Computed properties of HfTi3N2 (Amm2)

The starting structure is that of Ti2N (P4_2/mnm), with 1/4 of the Ti replaced by Hf in one ordered arrangement.

How was it computed?
Quantum ESPRESSO relaxed the cell in PBEsol, with GBRV 1.5 ultrasoft PBEsol pseudopotentials, cutoffs of 45 Ry for the orbitals and 360 Ry for the density, and Gaussian smearing of 0.1 eV. A copy was also relaxed with the machine-learned potential PET-MAD-S 1.6.

Computing times, on virtual CPUs of a shared server
Method | k-points | One run
PBEsol (Quantum ESPRESSO) | 13×8×8 | 1.9 min on 8 CPUs
PET-MAD-S 1.6 | n/a | under 1 s on 1 CPU
One run is the wall time to compute the 6-atom cell from scratch, at fixed geometry with those k-points, plus any analysis of its bands, orbitals and charges, which differs between methods.

The density of states is a broadened average over interpolated bands, and can be 20% or more from the value at the Fermi level itself.

Where are the atoms?
Orthorhombic, Amm2 (No. 38), with a = 3.065 Å, b = 6.946 Å, c = 7.216 Å
N 2b (1/2, 0, 0.488), 2a (0, 0, 0.008)
Ti 4e (1/2, 0.201, 0.001), 2a (0, 0, 0.295)
Hf 2a (0, 0, 0.706)

What does the calculation predict?
Property | Method and value
Formation energy (eV/atom) | PBEsol gives −1.444, PET-MAD-S 1.6 gives −1.437
Volume per atom (Å³) | PBEsol gives 12.80, PET-MAD-S 1.6 gives 13.05
Density of states at E_F (states/eV per atom) | PBEsol gives 0.47

It has no band gap in PBEsol, and the states at the Fermi level are mainly Ti d.

What is known of its stability?
At 0 K, PET-MAD-S 1.6 finds it unstable against strain.